Relaxed structures: Ti2AgIn

One point defect at a time was put into Ti2AgIn: In-on-Ti antisite (next to 2 Ag, 4 In and 8 Ti); Ag vacancy; Ag-on-In antisite. The perfect cell has 32 atoms. Its lattice was held, and the atoms relaxed.

A neutral In-on-Ti antisite (next to 2 Ag, 4 In and 8 Ti) in Ti2AgIn (P4mm), 32-atom cell, relaxed in LDA:
{"group": "I4mm", "cell": {"a": 9.286, "c": 12.643}, "sites": [["Ag", "2a", 0, 0, 0.3114], ["Ag", "2a", 0, 0, 0.8227], ["Ag", "4b", 0, 0.5, 0.3169], ["Ag", "8c", 0.2476, 0.2476, 0.8166], ["In", "2a", 0, 0, 0.5402], ["In", "8d", 0, 0.2493, 0.6893], ["In", "8d", 0, 0.2494, 0.1863], ["Ti", "2a", 0, 0, 0.0555], ["Ti", "4b", 0, 0.5, 0.0583], ["Ti", "8c", 0.2489, 0.2489, 0.5541], ["Ti", "8d", 0, 0.2502, 0.9454], ["Ti", "8d", 0, 0.2591, 0.4383]]}

A neutral Ag vacancy in Ti2AgIn (P4mm), 32-atom cell, relaxed in LDA:
{"group": "I4mm", "cell": {"a": 9.286, "c": 12.643}, "sites": [["Ag", "2a", 0, 0, 0.3144], ["Ag", "4b", 0, 0.5, 0.3172], ["Ag", "8c", 0.2485, 0.2485, 0.8166], ["In", "8d", 0, 0.2441, 0.689], ["In", "8d", 0, 0.2543, 0.1869], ["Ti", "2a", 0, 0, 0.0634], ["Ti", "2a", 0, 0, 0.5512], ["Ti", "4b", 0, 0.5, 0.0507], ["Ti", "8c", 0.2486, 0.2486, 0.5557], ["Ti", "8d", 0, 0.2405, 0.9407], ["Ti", "8d", 0, 0.2496, 0.4406]]}

A neutral Ag-on-In antisite in Ti2AgIn (P4mm), 32-atom cell, relaxed in LDA:
{"group": "I4mm", "cell": {"a": 9.286, "c": 12.643}, "sites": [["Ag", "2a", 0, 0, 0.6922], ["Ag", "8d", 0, 0.2539, 0.817], ["Ag", "8d", 0, 0.2578, 0.3161], ["In", "2a", 0, 0, 0.1926], ["In", "4b", 0, 0.5, 0.18], ["In", "8c", 0.2473, 0.2473, 0.688], ["Ti", "2a", 0, 0, 0.43], ["Ti", "2a", 0, 0, 0.9332], ["Ti", "4b", 0, 0.5, 0.4462], ["Ti", "8c", 0.2498, 0.2498, 0.9423], ["Ti", "8d", 0, 0.2363, 0.5563], ["Ti", "8d", 0, 0.2445, 0.0552]]}
